Relaxed structures: MoW2N6

Hydrostatic pressure was applied to MoW2N6. The atoms and the lattice relaxed at each pressure.

MoW2N6 (C222), at 0.5 GPa, relaxed in r2SCAN (our DFT code):
{"group": "C222", "cell": {"a": 5.798, "b": 10.019, "c": 6.377}, "sites": [["Mo", "2b", 0, 0.5, 0], ["N", "4h", 0, 0.2102, 0.5], ["N", "8l", 0.1831, 0.3948, 0.8338], ["W", "4k", 0.25, 0.25, 0.6668]]}

MoW2N6 (C222), at 0.5 GPa, relaxed in PBEsol (our DFT code):
{"group": "C222", "cell": {"a": 5.805, "b": 10.026, "c": 6.383}, "sites": [["Mo", "2b", 0, 0.5, 0], ["N", "4h", 0, 0.2105, 0.5], ["N", "8l", 0.1821, 0.3945, 0.8339], ["W", "4k", 0.25, 0.25, 0.6669]]}

MoW2N6 (C222), at 0.5 GPa, relaxed in r2SCAN+D3(BJ) (our DFT code):
{"group": "C222", "cell": {"a": 5.781, "b": 9.989, "c": 6.366}, "sites": [["Mo", "2b", 0, 0.5, 0], ["N", "4h", 0, 0.2094, 0.5], ["N", "8l", 0.1843, 0.3952, 0.8338], ["W", "4k", 0.25, 0.25, 0.6668]]}

MoW2N6 (C222), at 0.5 GPa, relaxed in optB88-vdW (CP2K):
{"group": "C222", "cell": {"a": 5.819, "b": 10.069, "c": 6.416}, "sites": [["Mo", "2b", 0, 0.5, 0], ["N", "4h", 0, 0.21, 0.5], ["N", "8l", 0.1853, 0.3949, 0.8331], ["W", "4k", 0.25, 0.25, 0.6664]]}

MoW2N6 (C222), at 1 GPa, relaxed in r2SCAN (our DFT code):
{"group": "C222", "cell": {"a": 5.788, "b": 10.0, "c": 6.37}, "sites": [["Mo", "2b", 0, 0.5, 0], ["N", "4h", 0, 0.2098, 0.5], ["N", "8l", 0.1838, 0.395, 0.8338], ["W", "4k", 0.25, 0.25, 0.6668]]}

MoW2N6 (C222), at 1 GPa, relaxed in PBEsol (our DFT code):
{"group": "C222", "cell": {"a": 5.795, "b": 10.007, "c": 6.376}, "sites": [["Mo", "2b", 0, 0.5, 0], ["N", "4h", 0, 0.21, 0.5], ["N", "8l", 0.1828, 0.3948, 0.8339], ["W", "4k", 0.25, 0.25, 0.6669]]}

MoW2N6 (C222), at 1 GPa, relaxed in r2SCAN+D3(BJ) (our DFT code):
{"group": "C222", "cell": {"a": 5.771, "b": 9.97, "c": 6.359}, "sites": [["Mo", "2b", 0, 0.5, 0], ["N", "4h", 0, 0.209, 0.5], ["N", "8l", 0.185, 0.3954, 0.8338], ["W", "4k", 0.25, 0.25, 0.6668]]}

MoW2N6 (C222), at 1 GPa, relaxed in optB88-vdW (CP2K):
{"group": "C222", "cell": {"a": 5.808, "b": 10.05, "c": 6.409}, "sites": [["Mo", "2b", 0, 0.5, 0], ["N", "4h", 0, 0.2095, 0.5], ["N", "8l", 0.186, 0.3951, 0.8331], ["W", "4k", 0.25, 0.25, 0.6665]]}

MoW2N6 (C222), at 1.5 GPa, relaxed in r2SCAN (our DFT code):
{"group": "C222", "cell": {"a": 5.778, "b": 9.982, "c": 6.363}, "sites": [["Mo", "2b", 0, 0.5, 0], ["N", "4h", 0, 0.2093, 0.5], ["N", "8l", 0.1845, 0.3953, 0.8338], ["W", "4k", 0.25, 0.25, 0.6668]]}

MoW2N6 (C222), at 1.5 GPa, relaxed in PBEsol (our DFT code):
{"group": "C222", "cell": {"a": 5.786, "b": 9.985, "c": 6.368}, "sites": [["Mo", "2b", 0, 0.5, 0], ["N", "4h", 0, 0.2097, 0.5], ["N", "8l", 0.1837, 0.3951, 0.834], ["W", "4k", 0.25, 0.25, 0.6669]]}

MoW2N6 (C222), at 1.5 GPa, relaxed in r2SCAN+D3(BJ) (our DFT code):
{"group": "C222", "cell": {"a": 5.76, "b": 9.953, "c": 6.353}, "sites": [["Mo", "2b", 0, 0.5, 0], ["N", "4h", 0, 0.2084, 0.5], ["N", "8l", 0.1856, 0.3956, 0.8338], ["W", "4k", 0.25, 0.25, 0.6668]]}

MoW2N6 (C222), at 1.5 GPa, relaxed in optB88-vdW (CP2K):
{"group": "C222", "cell": {"a": 5.798, "b": 10.028, "c": 6.402}, "sites": [["Mo", "2b", 0, 0.5, 0], ["N", "4h", 0, 0.2092, 0.5], ["N", "8l", 0.1868, 0.3954, 0.8331], ["W", "4k", 0.25, 0.25, 0.6665]]}
